Relaxed structures: LaScGa2

One point defect at a time was put into LaScGa2: Sc vacancy; La-on-Ga antisite; La vacancy. The perfect cell has 32 atoms. Its lattice was held, and the atoms relaxed.

A neutral Sc vacancy in LaScGa2 (P4/mmm), 32-atom cell, relaxed in r2SCAN:
{"group": "I4/mmm", "cell": {"a": 10.042, "c": 14.247}, "sites": [["Ga", "16n", 0, 0.2259, 0.0968], ["Ga", "16n", 0, 0.254, 0.398], ["La", "4d", 0, 0.5, 0.25], ["La", "4e", 0, 0, 0.2539], ["La", "8f", 0.25, 0.25, 0.25], ["Sc", "2b", 0, 0, 0.5], ["Sc", "4c", 0, 0.5, 0], ["Sc", "8h", 0.2488, 0.2488, 0.5]]}

A neutral Sc vacancy in LaScGa2 (P4/mmm), 32-atom cell, relaxed in PBEsol:
{"group": "I4/mmm", "cell": {"a": 9.896, "c": 14.133}, "sites": [["Ga", "16n", 0, 0.2254, 0.0977], ["Ga", "16n", 0, 0.2532, 0.3966], ["La", "4d", 0, 0.5, 0.25], ["La", "4e", 0, 0, 0.2544], ["La", "8f", 0.25, 0.25, 0.25], ["Sc", "2b", 0, 0, 0.5], ["Sc", "4c", 0, 0.5, 0], ["Sc", "8h", 0.2485, 0.2485, 0.5]]}

A neutral La-on-Ga antisite in LaScGa2 (P4/mmm), 32-atom cell, relaxed in r2SCAN:
{"group": "I4mm", "cell": {"a": 10.042, "c": 14.247}, "sites": [["Ga", "2a", 0, 0, 0.1012], ["Ga", "2a", 0, 0, 0.3953], ["Ga", "2a", 0, 0, 0.6152], ["Ga", "4b", 0, 0.5, 0.1011], ["Ga", "4b", 0, 0.5, 0.4033], ["Ga", "8c", 0.2391, 0.2391, 0.8992], ["Ga", "8c", 0.2476, 0.2476, 0.6024], ["La", "2a", 0, 0, 0.8548], ["La", "8d", 0, 0.2486, 0.2529], ["La", "8d", 0, 0.2661, 0.7462], ["Sc", "8d", 0, 0.2459, 0.4969], ["Sc", "8d", 0, 0.2529, 0.0085]]}

A neutral La-on-Ga antisite in LaScGa2 (P4/mmm), 32-atom cell, relaxed in PBEsol:
{"group": "I4mm", "cell": {"a": 9.896, "c": 14.133}, "sites": [["Ga", "2a", 0, 0, 0.1025], ["Ga", "2a", 0, 0, 0.3934], ["Ga", "2a", 0, 0, 0.6155], ["Ga", "4b", 0, 0.5, 0.1025], ["Ga", "4b", 0, 0.5, 0.402], ["Ga", "8c", 0.2412, 0.2412, 0.8979], ["Ga", "8c", 0.2478, 0.2478, 0.604], ["La", "2a", 0, 0, 0.8542], ["La", "8d", 0, 0.2499, 0.2524], ["La", "8d", 0, 0.2648, 0.7468], ["Sc", "8d", 0, 0.2457, 0.4977], ["Sc", "8d", 0, 0.2528, 0.0076]]}

A neutral La vacancy in LaScGa2 (P4/mmm), 32-atom cell, relaxed in r2SCAN:
{"group": "I4/mmm", "cell": {"a": 10.042, "c": 14.247}, "sites": [["Ga", "16n", 0, 0.2468, 0.3547], ["Ga", "16n", 0, 0.2522, 0.1516], ["La", "2b", 0, 0, 0.5], ["La", "4c", 0, 0.5, 0], ["La", "8h", 0.2242, 0.2242, 0], ["Sc", "4d", 0, 0.5, 0.25], ["Sc", "4e", 0, 0, 0.2371], ["Sc", "8f", 0.25, 0.25, 0.25]]}

A neutral La vacancy in LaScGa2 (P4/mmm), 32-atom cell, relaxed in PBEsol:
{"group": "I4/mmm", "cell": {"a": 9.896, "c": 14.133}, "sites": [["Ga", "16n", 0, 0.247, 0.3562], ["Ga", "16n", 0, 0.2511, 0.1498], ["La", "2b", 0, 0, 0.5], ["La", "4c", 0, 0.5, 0], ["La", "8h", 0.2278, 0.2278, 0], ["Sc", "4d", 0, 0.5, 0.25], ["Sc", "4e", 0, 0, 0.2389], ["Sc", "8f", 0.25, 0.25, 0.25]]}
